Relaxed structures: CuS

Films of CuS with (0001) faces were cut to different thicknesses. Each has the bulk's composition, and bare surfaces. The in-plane lattice was held at the bulk's, and all atoms relaxed.

CuS (P63/mmc), relaxed in PBEsol (GPAW):
{"group": "P6_3/mmc", "cell": {"a": 3.755, "c": 16.225}, "sites": [["Cu", "2d", "1/3", "2/3", 0.75], ["Cu", "4f", "1/3", "2/3", 0.1073], ["S", "2c", "1/3", "2/3", 0.25], ["S", "4e", 0, 0, 0.0649]]}

The (0001) surface of CuS (P63/mmc), 5.4 Å film, relaxed in PBEsol (GPAW):
4
Lattice="3.755 0 0 -1.8775 3.2519 0 0 0 16.4758" pbc="T T F"
Cu 1.877 1.084 6.766
S 0 0 6.99
S 0 0 9.486
Cu 0 2.168 9.71

The (0001) surface of CuS (P63/mmc), 13.5 Å film, relaxed in PBEsol (GPAW):
10
Lattice="3.755 0 0 -1.8775 3.2519 0 0 0 24.5676" pbc="T T F"
Cu 1.877 1.084 6.905
S 0 0 7.11
S 0 0 9.285
Cu 0 2.168 9.991
Cu 1.877 1.084 12.284
S 0 2.168 12.284
Cu 0 2.168 14.576
S 0 0 15.283
S 0 0 17.457
Cu 1.877 1.084 17.663

The (0001) surface of CuS (P63/mmc), 21.6 Å film, relaxed in PBEsol (GPAW):
16
Lattice="3.755 0 0 -1.8775 3.2519 0 0 0 32.6595" pbc="T T F"
Cu 1.877 1.084 6.894
S 0 0 7.092
S 0 0 9.272
Cu 0 2.168 10.017
Cu 1.877 1.084 12.008
S 0 2.168 12.316
Cu 0 2.168 14.621
S 0 0 15.275
S 0 0 17.384
Cu 1.877 1.084 18.038
S 1.877 1.084 20.343
Cu 0 2.168 20.652
Cu 1.877 1.084 22.642
S 0 0 23.387
S 0 0 25.567
Cu 0 2.168 25.766
